Relaxed structures: Ti3SeO8

In Ti3SeO8, one O atom in 24 (site 3 of 8) was replaced by N or S. All runs used one cell of 36 atoms, in which the atoms and the lattice relaxed.

Ti3SeO8 (P1), relaxed in HSE06:
36
Lattice="0.8392 5.0534 -6.1648 2.068 -4.8918 -6.1894 -7.0081 -4.9603 -0.0266" pbc="T T T"
O 1.243 -0.797 -11.906
O -3.488 -5.231 -10.703
O 0.445 -1.751 -9.554
O -1.404 -3.817 -9.274
O 0.522 1.152 -9.257
Ti -2.611 -5.119 -9.141
Ti -0.684 -0.15 -9.124
O -3.913 -4.214 -8.021
O -1.986 0.755 -8.004
Ti -0.387 -3.178 -7.896
Ti 1.54 1.79 -7.879
O -2.597 -6.279 -7.506
O -0.671 -1.31 -7.489
O 1.256 3.658 -7.472
O -1.442 -3.903 -6.683
O 0.484 1.066 -6.666
Ti -3.016 -4.882 -6.201
Ti 2.066 -4.89 -6.191
Ti -1.089 0.087 -6.184
O -4.678 -5.842 -5.75
O -2.752 -0.874 -5.733
O -3.821 -3.194 -5.614
O 1.261 -3.203 -5.604
O -1.894 1.774 -5.597
Se -4.591 -7.223 -4.808
Se -2.664 -2.254 -4.791
Se -0.738 2.714 -4.774
O -2.4 -5.316 -4.521
O -0.474 -0.347 -4.504
O -5.476 -6.797 -3.399
O -3.549 -1.828 -3.382
O -5.399 -3.894 -3.101
Ti 0.403 -0.235 -2.942
O -0.899 0.67 -1.822
Ti -4.381 -3.255 -1.724
O -5.436 -3.979 -0.511

Ti3SeO8 (P1), relaxed in PBEsol:
36
Lattice="0.8491 5.0622 -6.1325 2.0699 -4.9105 -6.1684 -6.9489 -4.9724 -0.0099" pbc="T T T"
O 1.226 -0.8 -11.874
O -3.43 -5.29 -10.637
O 0.513 -1.768 -9.464
O -1.362 -3.803 -9.25
O 0.548 1.178 -9.235
Ti -2.537 -5.148 -9.085
Ti -0.628 -0.166 -9.069
O -3.853 -4.243 -7.984
O -1.943 0.739 -7.969
Ti -0.341 -3.174 -7.865
Ti 1.569 1.807 -7.85
O -2.548 -6.302 -7.447
O -0.639 -1.321 -7.432
O 1.27 3.661 -7.417
O -1.418 -3.901 -6.639
O 0.491 1.081 -6.624
Ti -2.98 -4.895 -6.169
Ti 2.06 -4.904 -6.175
Ti -1.07 0.087 -6.154
O -4.663 -5.853 -5.736
O -2.754 -0.871 -5.721
O -3.822 -3.217 -5.576
O 1.218 -3.226 -5.581
O -1.913 1.765 -5.561
Se -4.523 -7.252 -4.796
Se -2.614 -2.271 -4.781
Se -0.705 2.711 -4.766
O -2.37 -5.37 -4.489
O -0.461 -0.388 -4.474
O -5.375 -6.821 -3.326
O -3.466 -1.839 -3.311
O -5.341 -3.875 -3.097
Ti 0.433 -0.247 -2.922
O -0.883 0.658 -1.821
Ti -4.32 -3.245 -1.712
O -5.398 -3.972 -0.486

Ti3SeO8 (P1), relaxed in r2SCAN:
36
Lattice="0.8451 5.0728 -6.1486 2.08 -4.9279 -6.1878 -6.9645 -4.9784 -0.013" pbc="T T T"
O 1.23 -0.811 -11.897
O -3.437 -5.294 -10.671
O 0.506 -1.774 -9.509
O -1.355 -3.826 -9.278
O 0.555 1.167 -9.26
Ti -2.545 -5.159 -9.116
Ti -0.635 -0.165 -9.099
O -3.858 -4.246 -8.006
O -1.948 0.747 -7.989
Ti -0.342 -3.189 -7.886
Ti 1.568 1.804 -7.868
O -2.556 -6.321 -7.474
O -0.646 -1.328 -7.457
O 1.264 3.665 -7.439
O -1.415 -3.929 -6.67
O 0.495 1.064 -6.653
Ti -2.984 -4.908 -6.188
Ti 2.07 -4.923 -6.192
Ti -1.074 0.085 -6.171
O -4.67 -5.869 -5.744
O -2.76 -0.876 -5.726
O -3.817 -3.216 -5.591
O 1.237 -3.231 -5.596
O -1.907 1.777 -5.574
Se -4.543 -7.261 -4.806
Se -2.634 -2.268 -4.789
Se -0.724 2.725 -4.772
O -2.372 -5.373 -4.505
O -0.463 -0.38 -4.488
O -5.394 -6.832 -3.356
O -3.484 -1.839 -3.339
O -5.345 -3.891 -3.107
Ti 0.43 -0.245 -2.933
O -0.883 0.667 -1.823
Ti -4.331 -3.254 -1.715
O -5.405 -3.995 -0.5

Ti3SeO8 (P1), relaxed in r2SCAN+D3(BJ):
36
Lattice="0.8491 5.0664 -6.1094 2.0863 -4.931 -6.1565 -6.8995 -4.9672 0.0045" pbc="T T T"
O 1.23 -0.82 -11.836
O -3.38 -5.312 -10.591
O 0.559 -1.774 -9.435
O -1.309 -3.81 -9.229
O 0.579 1.178 -9.215
Ti -2.476 -5.159 -9.052
Ti -0.589 -0.171 -9.038
O -3.795 -4.248 -7.952
O -1.907 0.74 -7.938
Ti -0.302 -3.181 -7.831
Ti 1.585 1.807 -7.817
O -2.504 -6.318 -7.414
O -0.617 -1.33 -7.4
O 1.271 3.658 -7.386
O -1.381 -3.926 -6.622
O 0.506 1.062 -6.608
Ti 2.066 -4.925 -6.164
Ti -2.946 -4.904 -6.146
Ti -1.058 0.084 -6.132
O -4.631 -5.866 -5.708
O -2.743 -0.878 -5.694
O 1.226 -3.236 -5.562
O -3.786 -3.215 -5.544
O -1.898 1.773 -5.529
Se -4.477 -7.255 -4.772
Se -2.59 -2.267 -4.758
Se -0.703 2.722 -4.744
O -2.342 -5.39 -4.467
O -0.454 -0.402 -4.453
O -5.302 -6.82 -3.307
O -3.414 -1.831 -3.293
O -5.283 -3.867 -3.087
Ti 0.449 -0.249 -2.914
O -0.869 0.662 -1.814
Ti -4.276 -3.238 -1.689
O -5.355 -3.983 -0.479

N substituting for O (site 3 of 8) in Ti3SeO8 (P1), 1 in 24, spin-polarized, relaxed in HSE06:
36
Lattice="0.9062 5.1126 -6.164 2.1302 -4.891 -6.1546 -7.0114 -4.9937 0.0692" pbc="T T T"
O 1.382 -0.756 -11.872
O -3.356 -5.174 -10.556
O 0.58 -1.691 -9.507
O 0.624 1.209 -9.213
O -1.312 -3.724 -9.129
Ti -0.572 -0.098 -9.069
Ti -2.466 -5.099 -9.003
O -1.899 0.784 -7.955
O -3.817 -4.2 -7.891
Ti -0.202 -3.121 -7.818
Ti 1.623 1.839 -7.816
O 1.355 3.707 -7.45
O -2.6 -6.328 -7.428
O -0.536 -1.247 -7.437
N -1.418 -3.905 -6.633
O 0.55 1.127 -6.626
Ti -1.043 0.107 -6.162
Ti -3.047 -4.896 -6.114
Ti -6.09 0.096 -6.103
O -2.682 -0.895 -5.733
O -4.701 -5.884 -5.639
O 1.262 -3.222 -5.628
O -1.848 1.816 -5.571
O -3.844 -3.186 -5.486
Se -0.679 2.758 -4.763
Se -4.595 -7.268 -4.716
Se -2.623 -2.254 -4.747
O -2.351 -5.327 -4.469
O -0.429 -0.325 -4.483
O -5.459 -6.85 -3.296
O -3.455 -1.76 -3.316
O -5.351 -3.918 -3.011
Ti 0.463 -0.237 -2.94
O -0.834 0.657 -1.831
Ti -4.373 -3.277 -1.614
O -5.43 -4.02 -0.413

N substituting for O (site 3 of 8) in Ti3SeO8 (P1), 1 in 24, spin-polarized, relaxed in PBEsol:
36
Lattice="0.9071 5.1153 -6.1052 2.1429 -4.9406 -6.1333 -6.9248 -5.0005 0.0786" pbc="T T T"
O 1.4 -0.819 -11.818
O -3.255 -5.175 -10.496
O 0.687 -1.708 -9.358
O 0.658 1.216 -9.133
O -1.208 -3.745 -8.988
Ti -0.503 -0.134 -8.968
Ti -2.359 -5.135 -8.937
O -3.734 -4.267 -7.862
O -1.853 0.782 -7.891
Ti -0.083 -3.112 -7.656
Ti 1.668 1.826 -7.721
O -2.5 -6.362 -7.366
O -5.516 -1.313 -7.29
O -0.499 -1.259 -7.334
N -1.368 -3.916 -6.559
O 0.538 1.137 -6.532
Ti -2.952 -4.942 -6.084
Ti -1.042 0.12 -6.088
O 1.176 -3.257 -5.702
O -2.714 -0.896 -5.73
O -4.667 -5.903 -5.641
O -3.853 -3.236 -5.491
O -1.853 1.793 -5.432
Se -4.536 -7.322 -4.752
Se -2.6 -2.289 -4.769
Se -0.624 2.755 -4.687
O -2.303 -5.4 -4.416
O -0.439 -0.448 -4.447
O -5.334 -6.916 -3.259
O -3.423 -1.808 -3.272
O -5.28 -3.925 -3.059
Ti 0.494 -0.285 -2.929
O -0.803 0.606 -1.849
Ti -4.295 -3.254 -1.673
O -5.371 -3.983 -0.445
Ti 0.017 -0.021 -0.054

N substituting for O (site 3 of 8) in Ti3SeO8 (P1), 1 in 24, spin-polarized, relaxed in r2SCAN:
36
Lattice="0.9112 5.1286 -6.1321 2.1517 -4.9359 -6.1458 -6.9636 -5.0065 0.0838" pbc="T T T"
O 1.383 -0.778 -11.84
O -3.288 -5.224 -10.503
O 0.662 -1.716 -9.432
O 0.663 1.215 -9.201
O -1.237 -3.74 -9.109
Ti -2.382 -5.134 -8.953
Ti -0.515 -0.123 -9.019
O -3.75 -4.224 -7.866
O -1.859 0.779 -7.929
Ti -0.134 -3.136 -7.769
Ti 1.657 1.846 -7.788
O -2.564 -6.374 -7.384
O -0.515 -1.271 -7.385
O 1.37 3.706 -7.399
N -1.381 -3.946 -6.609
O 0.56 1.114 -6.601
Ti -3.003 -4.93 -6.085
Ti -6.035 0.103 -6.066
Ti -1.029 0.108 -6.131
O -2.694 -0.899 -5.707
O -4.694 -5.902 -5.618
O 1.236 -3.252 -5.644
O -1.854 1.82 -5.525
O -3.832 -3.215 -5.449
Se -4.551 -7.306 -4.716
Se -2.594 -2.27 -4.727
Se -0.658 2.772 -4.74
O -0.419 -0.375 -4.459
O -2.313 -5.407 -4.443
O -5.376 -6.894 -3.252
O -3.405 -1.781 -3.255
O -5.295 -3.916 -3.025
Ti 0.494 -0.253 -2.926
O -0.816 0.646 -1.837
Ti -4.317 -3.265 -1.62
O -5.39 -4.032 -0.415

N substituting for O (site 3 of 8) in Ti3SeO8 (P1), 1 in 24, spin-polarized, relaxed in r2SCAN+D3(BJ):
36
Lattice="0.9176 5.1246 -6.0906 2.1631 -4.9376 -6.1095 -6.9007 -4.994 0.1069" pbc="T T T"
O 1.39 -0.781 -11.773
O -3.223 -5.235 -10.407
O 0.725 -1.712 -9.351
O 0.69 1.228 -9.158
O -1.182 -3.717 -9.062
Ti -0.464 -0.127 -8.95
Ti -2.303 -5.126 -8.871
O -1.818 0.774 -7.878
O -3.683 -4.215 -7.803
Ti -0.091 -3.128 -7.708
Ti 1.675 1.851 -7.739
O -2.518 -6.368 -7.313
O -0.486 -1.274 -7.324
O 1.379 3.701 -7.342
N -1.345 -3.943 -6.557
O 0.573 1.111 -6.559
Ti -1.012 0.109 -6.087
Ti -2.965 -4.924 -6.031
Ti -5.972 0.11 -6.001
O -2.674 -0.9 -5.666
O -4.655 -5.894 -5.572
O 1.233 -3.256 -5.61
O -1.841 1.821 -5.482
O -3.789 -3.213 -5.385
Se -4.484 -7.295 -4.672
Se -2.545 -2.264 -4.68
Se -0.635 2.774 -4.71
O -2.277 -5.435 -4.401
O -0.407 -0.394 -4.422
O -5.285 -6.879 -3.196
O -3.336 -1.77 -3.198
O -5.236 -3.885 -2.996
Ti 0.515 -0.253 -2.903
O -0.804 0.64 -1.828
Ti -4.261 -3.245 -1.587
O -5.34 -4.022 -0.391

S substituting for O (site 3 of 8) in Ti3SeO8 (P1), 1 in 24, relaxed in HSE06:
36
Lattice="0.9792 5.2336 -6.3059 2.1821 -4.7327 -6.0865 -7.2703 -5.022 0.1898" pbc="T T T"
O 1.657 -0.606 -11.852
O -3.35 -5.075 -10.388
O 0.522 -1.362 -9.576
O -1.453 -3.461 -9.363
O 0.521 1.466 -9.339
Ti -0.741 0.195 -9.141
Ti -2.472 -4.851 -8.744
Ti -0.234 -2.831 -8.22
O -1.984 1.023 -7.967
Ti 1.583 2.006 -7.968
O -4.081 -4.065 -7.803
O -0.67 -1.05 -7.578
O 1.336 3.904 -7.646
O -2.835 -6.208 -7.277
O 0.598 1.275 -6.729
S -1.251 -3.972 -6.577
Ti -1.01 0.187 -6.17
Ti -3.473 -4.79 -5.999
Ti -6.112 0.068 -5.907
O -2.672 -0.756 -5.656
O -4.954 -5.852 -5.524
O 1.499 -3.238 -5.454
O -1.745 1.873 -5.54
O -3.921 -2.997 -5.388
Se -0.599 2.824 -4.731
Se -2.674 -2.092 -4.638
O -0.269 -0.331 -4.616
Se -4.709 -7.182 -4.485
O -2.682 -5.198 -4.333
O -3.488 -1.587 -3.206
O -5.639 -6.803 -3.132
Ti 0.463 -0.13 -2.955
O -5.508 -3.924 -2.92
O -0.873 0.927 -2.251
Ti -4.607 -3.305 -1.482
O -5.612 -4.127 -0.294

S substituting for O (site 3 of 8) in Ti3SeO8 (P1), 1 in 24, relaxed in PBEsol:
36
Lattice="1.0083 5.2394 -6.2217 2.212 -4.7696 -6.037 -7.1878 -5.0314 0.2305" pbc="T T T"
O 1.654 -0.605 -11.786
O -3.235 -5.144 -10.263
O 0.655 -1.396 -9.415
O -1.316 -3.524 -9.278
O 0.581 1.484 -9.275
Ti -0.623 0.152 -9.02
Ti -2.352 -4.9 -8.624
Ti -0.133 -2.868 -8.1
O -1.89 0.985 -7.867
Ti 1.637 2.013 -7.892
O -3.981 -4.105 -7.731
O -0.606 -1.092 -7.456
O 1.372 3.881 -7.537
O -2.729 -6.228 -7.145
O 0.626 1.258 -6.645
S -1.213 -3.932 -6.44
Ti -0.973 0.177 -6.096
Ti -3.435 -4.82 -5.926
Ti -6.039 0.095 -5.827
O -2.645 -0.763 -5.584
O -4.908 -5.885 -5.454
O -1.751 1.871 -5.474
O 1.483 -3.257 -5.365
O -3.897 -3.033 -5.304
Se -0.548 2.833 -4.715
Se -2.607 -2.126 -4.571
O -0.245 -0.35 -4.512
Se -4.576 -7.216 -4.398
O -2.62 -5.287 -4.274
O -3.423 -1.642 -3.076
O -5.46 -6.805 -2.986
O -5.398 -3.871 -2.908
Ti 0.537 -0.126 -2.887
O -0.808 0.894 -2.107
Ti -4.502 -3.276 -1.455
O -5.56 -4.123 -0.295
